Relaxed structures: GdInO3

In GdInO3, one In atom in 6 was replaced by Zn, Ga or Pb. All runs used one cell of 30 atoms, in which the atoms and the lattice relaxed.

GdInO3 (P63cm), spin-polarized, relaxed in HSE06:
{"group": "P6_3cm", "cell": {"a": 6.358, "c": 12.322}, "sites": [["Gd", "2a", 0, 0, 0.4985], ["Gd", "4b", "1/3", "2/3", 0.0343], ["In", "6c", 0, 0.3336, 0.2691], ["O", "2a", 0, 0, 0.2976], ["O", "4b", "1/3", "2/3", 0.2445], ["O", "6c", 0, 0.3077, 0.0994], ["O", "6c", 0, 0.3598, 0.4373]]}

Zn substituting for In in GdInO3 (P63cm), 1 in 6, spin-polarized, relaxed in PBEsol:
30
Lattice="6.3029 0 0.0123 -3.1514 5.462 -0.0062 0.0238 0 12.1825" pbc="T T T"
Gd 6.3 0 0.026
Gd 3.129 1.806 0.489
Gd -0.023 3.656 0.483
O 5.326 1.678 1.207
O 2.174 3.784 1.201
O 1.903 0 1.284
O 3.122 1.77 2.977
O -0.03 3.692 2.971
Zn 2.105 0 3.278
In 5.253 1.819 3.292
In 2.102 3.643 3.286
O 0.066 0 3.624
O 2.309 0 5.26
O -1.108 1.965 5.349
O 2.043 3.497 5.355
Gd 0.047 0 6.016
Gd 3.175 1.811 6.475
Gd 0.023 3.651 6.469
O 4.383 0 7.277
O 0.994 1.672 7.273
O -2.158 3.79 7.267
O 3.174 1.823 9.036
O 0.022 3.639 9.03
In 4.217 0 9.379
In 1.072 1.822 9.377
In -2.08 3.64 9.37
O 6.317 0 9.757
O 4.037 0 11.463
O 1.158 1.959 11.457
O -1.993 3.503 11.451

Zn substituting for In in GdInO3 (P63cm), 1 in 6, spin-polarized, relaxed in r2SCAN:
30
Lattice="6.337 0 0.0149 -3.1685 5.4911 -0.0074 0.0289 0 12.2181" pbc="T T T"
Gd 6.323 0 0.017
Gd 3.151 1.822 0.486
Gd -0.017 3.669 0.478
O 5.355 1.687 1.229
O 2.186 3.805 1.221
O 1.919 0 1.331
O 3.138 1.778 3
O -0.03 3.713 2.993
Zn 2.118 0 3.284
In 5.282 1.828 3.302
In 2.114 3.664 3.295
O 0.069 0 3.618
O 2.32 0 5.225
O -1.112 1.975 5.345
O 2.057 3.516 5.352
Gd 0.044 0 6.033
Gd 3.199 1.832 6.503
Gd 0.031 3.659 6.495
O 4.402 0 7.305
O 1.006 1.674 7.305
O -2.163 3.817 7.297
O 3.197 1.837 9.089
O 0.028 3.654 9.081
In 4.241 0 9.404
In 1.083 1.829 9.403
In -2.085 3.662 9.396
O 6.351 0 9.771
O 4.055 0 11.486
O 1.172 1.964 11.483
O -1.996 3.527 11.476

Ga substituting for In in GdInO3 (P63cm), 1 in 6, spin-polarized, relaxed in PBEsol:
30
Lattice="6.2928 0 0.0213 -3.1464 5.4487 -0.0106 0.0413 0 12.2029" pbc="T T T"
Gd 6.29 0 0.033
Gd 3.112 1.794 0.48
Gd -0.035 3.654 0.469
O 5.308 1.683 1.244
O 2.162 3.766 1.233
O 1.893 0 1.327
O 3.084 1.7 3.015
O -0.063 3.749 3.005
Ga 2.11 0 3.287
In 5.248 1.815 3.306
In 2.102 3.634 3.295
O 0.15 0 3.598
O 2.321 0 5.219
O -1.088 1.952 5.332
O 2.058 3.497 5.342
Gd 0.069 0 6.032
Gd 3.185 1.803 6.497
Gd 0.038 3.646 6.486
O 4.399 0 7.297
O 1.008 1.667 7.286
O -2.139 3.782 7.275
O 0.034 3.632 9.046
O 3.18 1.817 9.057
In 4.227 0 9.4
In 1.082 1.819 9.391
In -2.064 3.63 9.38
O 6.323 0 9.787
O 4.04 0 11.486
O 1.164 1.96 11.476
O 4.311 3.489 11.486

Ga substituting for In in GdInO3 (P63cm), 1 in 6, spin-polarized, relaxed in r2SCAN:
30
Lattice="6.315 0 0.0208 -3.1575 5.4682 -0.0104 0.0402 0 12.2536" pbc="T T T"
Gd 6.312 0 0.029
Gd 3.123 1.801 0.479
Gd -0.034 3.668 0.469
O 2.17 3.779 1.248
O 1.902 0 1.345
O 5.327 1.689 1.258
O 3.093 1.704 3.044
O -0.064 3.764 3.034
Ga 2.118 0 3.298
In 5.266 1.821 3.317
In 2.109 3.647 3.307
O 0.152 0 3.6
O 2.326 0 5.227
O -1.093 1.958 5.341
O 2.064 3.51 5.352
Gd 0.069 0 6.054
Gd 3.195 1.809 6.52
Gd 0.037 3.659 6.509
O 4.411 0 7.336
O 1.011 1.674 7.325
O -2.147 3.794 7.315
O 3.191 1.823 9.117
O 0.033 3.645 9.106
In 4.241 0 9.437
In 1.085 1.825 9.428
In -2.073 3.643 9.417
O 6.344 0 9.809
O 4.055 0 11.522
O 1.167 1.965 11.511
O 4.325 3.503 11.522

Ga substituting for In in GdInO3 (P63cm), 1 in 6, spin-polarized, relaxed in HSE06:
30
Lattice="6.317 0 0.0196 -3.1585 5.4702 -0.0098 0.0381 0 12.2301" pbc="T T T"
Gd 6.314 0 0.029
Gd 3.125 1.802 0.474
Gd -0.033 3.669 0.464
O 2.168 3.775 1.246
O 1.912 0 1.341
O 5.327 1.695 1.255
O 3.097 1.709 3.044
O -0.062 3.761 3.034
Ga 2.118 0 3.291
In 5.268 1.822 3.308
In 2.11 3.648 3.298
O 0.146 0 3.588
O 2.317 0 5.218
O -1.093 1.953 5.329
O 2.065 3.517 5.338
Gd 0.066 0 6.045
Gd 3.194 1.811 6.503
Gd 0.035 3.66 6.493
O 4.401 0 7.322
O 1.013 1.681 7.311
O -2.145 3.79 7.302
O 3.19 1.825 9.113
O 0.032 3.646 9.103
In 4.24 0 9.417
In 1.084 1.825 9.408
In -2.075 3.645 9.399
O 6.344 0 9.778
O 4.062 0 11.497
O 1.163 1.958 11.487
O 4.321 3.512 11.497

Pb substituting for In in GdInO3 (P63cm), 1 in 6, spin-polarized, relaxed in PBEsol:
30
Lattice="6.3662 0 -0.0202 -3.1831 5.5143 0.0101 -0.0392 0 12.3804" pbc="T T T"
Gd 3.216 1.857 0.39
Gd 0.033 3.657 0.4
O 1.986 0 1.106
O -0.954 1.674 1.202
O 2.229 3.84 1.192
O 3.228 1.919 2.919
O 0.045 3.595 2.929
Pb 2.109 0 3.333
In -1.067 1.845 3.339
In 2.116 3.67 3.329
O 6.236 0 3.758
O 5.172 2.014 5.427
O 1.989 3.5 5.437
O 2.251 0 5.549
Gd 6.307 0 6.192
Gd 3.149 1.854 6.652
Gd -0.034 3.66 6.662
O 4.384 0 7.415
O 0.934 1.69 7.43
O 4.117 3.824 7.42
O 3.152 1.839 9.178
O -0.031 3.676 9.188
In 4.211 0 9.512
In 1.032 1.838 9.525
In -2.151 3.677 9.535
O -0.029 0 9.897
O 4.048 0 11.587
O 1.126 1.999 11.599
O -2.057 3.516 11.609
Gd -0.039 0 12.336
